Computed properties of Ag6GeMoS8 (Pm)

The starting structure is that of Cu3AsS4 (Pmn2_1), with As replaced by equal parts of Ge and Mo and Cu replaced by Ag in one ordered arrangement.

The geometry is from PBEsol (our DFT code, 420 eV cutoff) under symmetry constraints. Single-point runs followed with the hybrid HSE06@PBE (GPAW). Values from the machine-learned potential PET-OMat-S follow a separate relaxation.

Computing times, on virtual CPUs of a shared Intel Xeon (Granite Rapids) server
Method | k-points | One run
PBEsol (our DFT code) | 4×4×4 | 3.3 min on 2 CPUs
r2SCAN+rVV10 (our DFT code) | 4×4×4 | 4.1 min on 2 CPUs
HSE06@PBE (GPAW) | 2×2×2 | not given
PET-OMat-S | n/a | under 1 s on 1 CPU
One run is the wall time to compute the 16-atom cell from scratch, at fixed geometry with those k-points, plus any analysis of its bands, orbitals and charges, which differs between methods.

The formation energy's elemental references include the S8 molecule. In PBEsol, the conduction edge lies off the points of symmetry and was only roughly located, which at times puts the electron mass 10% or more off.

The crystal is monoclinic, Pm (No. 6), with a = 6.611 Å, b = 7.733 Å, c = 6.806 Å, β = 90.8°. Its sites are S 2c (0.389, 0.258, 0.330), 2c (0.884, 0.236, 0.667), 1b (0.373, 1/2, 0.872), 1a (0.891, 0, 0.125), 1a (0.331, 0, 0.819), 1b (0.831, 1/2, 0.178); Ge 1b (0.494, 1/2, 0.180); Mo 1a (0.998, 0, 0.819); Ag 1b (0.000, 1/2, 0.857), 2c (0.512, 0.263, 0.677), 2c (0.018, 0.255, 0.326), 1a (0.516, 0, 0.150).

Property | Method and value
Band gap (eV) | PBEsol gives 0.51, HSE06@PBE gives 1.47
Formation energy (eV/atom) | PBEsol gives −0.247, PET-OMat-S gives −0.256
Volume per atom (Å³) | PBEsol gives 21.74, PET-OMat-S gives 23.26
Bulk modulus (GPa) | PET-OMat-S gives 47
Harmonic-mean electron mass (m_e) | PBEsol gives 0.960

In PBEsol the gap is indirect; the valence edge is mainly S p and Ag d.

At 0 K, PET-OMat-S finds no imaginary vibration in a supercell of 64 atoms.